Relaxed structures: Cs5CuO2Te

In Cs5CuO2Te, one Cu atom in 4 was replaced by Zn, Cd or Hg. All runs used one cell of 36 atoms, in which the atoms and the lattice relaxed.

Zn substituting for Cu in Cs5CuO2Te (P4/mmm), 1 in 4, spin-polarized, relaxed in r2SCAN:
{"group": "I4/mmm", "cell": {"a": 11.994, "c": 19.198}, "sites": [["Cs", "4d", 0, 0.5, 0.25], ["Cs", "4e", 0, 0, 0.254], ["Cs", "16n", 0, 0.2492, 0.3896], ["Cs", "16n", 0, 0.2572, 0.1156], ["Cu", "2b", 0, 0, 0.5], ["Cu", "4c", 0, 0.5, 0], ["O", "4e", 0, 0, 0.0909], ["O", "4e", 0, 0, 0.4066], ["O", "8g", 0, 0.5, 0.0935], ["Te", "8f", 0.25, 0.25, 0.25], ["Zn", "2a", 0, 0, 0]]}

Zn substituting for Cu in Cs5CuO2Te (P4/mmm), 1 in 4, spin-polarized, relaxed in PBEsol:
{"group": "I4/mmm", "cell": {"a": 11.826, "c": 18.912}, "sites": [["Cs", "4d", 0, 0.5, 0.25], ["Cs", "4e", 0, 0, 0.2543], ["Cs", "16n", 0, 0.2494, 0.3887], ["Cs", "16n", 0, 0.2569, 0.1166], ["Cu", "2b", 0, 0, 0.5], ["Cu", "4c", 0, 0.5, 0], ["O", "4e", 0, 0, 0.0923], ["O", "4e", 0, 0, 0.4053], ["O", "8g", 0, 0.5, 0.0947], ["Te", "8f", 0.25, 0.25, 0.25], ["Zn", "2a", 0, 0, 0]]}

Cd substituting for Cu in Cs5CuO2Te (P4/mmm), 1 in 4, spin-polarized, relaxed in r2SCAN:
{"group": "I4/mmm", "cell": {"a": 11.994, "c": 19.351}, "sites": [["Cd", "2a", 0, 0, 0], ["Cs", "4d", 0, 0.5, 0.25], ["Cs", "4e", 0, 0, 0.2546], ["Cs", "16n", 0, 0.2491, 0.3897], ["Cs", "16n", 0, 0.2577, 0.1178], ["Cu", "2b", 0, 0, 0.5], ["Cu", "4c", 0, 0.5, 0], ["O", "4e", 0, 0, 0.1014], ["O", "4e", 0, 0, 0.4075], ["O", "8g", 0, 0.5, 0.0929], ["Te", "8f", 0.25, 0.25, 0.25]]}

Cd substituting for Cu in Cs5CuO2Te (P4/mmm), 1 in 4, spin-polarized, relaxed in PBEsol:
{"group": "I4/mmm", "cell": {"a": 11.829, "c": 19.04}, "sites": [["Cd", "2a", 0, 0, 0], ["Cs", "4d", 0, 0.5, 0.25], ["Cs", "4e", 0, 0, 0.2546], ["Cs", "16n", 0, 0.2493, 0.3887], ["Cs", "16n", 0, 0.2575, 0.1186], ["Cu", "2b", 0, 0, 0.5], ["Cu", "4c", 0, 0.5, 0], ["O", "4e", 0, 0, 0.1026], ["O", "4e", 0, 0, 0.4061], ["O", "8g", 0, 0.5, 0.0942], ["Te", "8f", 0.25, 0.25, 0.25]]}

Hg substituting for Cu in Cs5CuO2Te (P4/mmm), 1 in 4, spin-polarized, relaxed in r2SCAN:
{"group": "I4/mmm", "cell": {"a": 12.0, "c": 19.296}, "sites": [["Cs", "4d", 0, 0.5, 0.25], ["Cs", "4e", 0, 0, 0.2545], ["Cs", "16n", 0, 0.2492, 0.3895], ["Cs", "16n", 0, 0.2578, 0.1169], ["Cu", "2b", 0, 0, 0.5], ["Cu", "4c", 0, 0.5, 0], ["Hg", "2a", 0, 0, 0], ["O", "4e", 0, 0, 0.1022], ["O", "4e", 0, 0, 0.4072], ["O", "8g", 0, 0.5, 0.0931], ["Te", "8f", 0.25, 0.25, 0.25]]}

Hg substituting for Cu in Cs5CuO2Te (P4/mmm), 1 in 4, spin-polarized, relaxed in PBEsol:
{"group": "I4/mmm", "cell": {"a": 11.837, "c": 19.004}, "sites": [["Cs", "4d", 0, 0.5, 0.25], ["Cs", "4e", 0, 0, 0.2547], ["Cs", "16n", 0, 0.2493, 0.3887], ["Cs", "16n", 0, 0.2577, 0.118], ["Cu", "2b", 0, 0, 0.5], ["Cu", "4c", 0, 0.5, 0], ["Hg", "2a", 0, 0, 0], ["O", "4e", 0, 0, 0.1035], ["O", "4e", 0, 0, 0.4059], ["O", "8g", 0, 0.5, 0.0943], ["Te", "8f", 0.25, 0.25, 0.25]]}
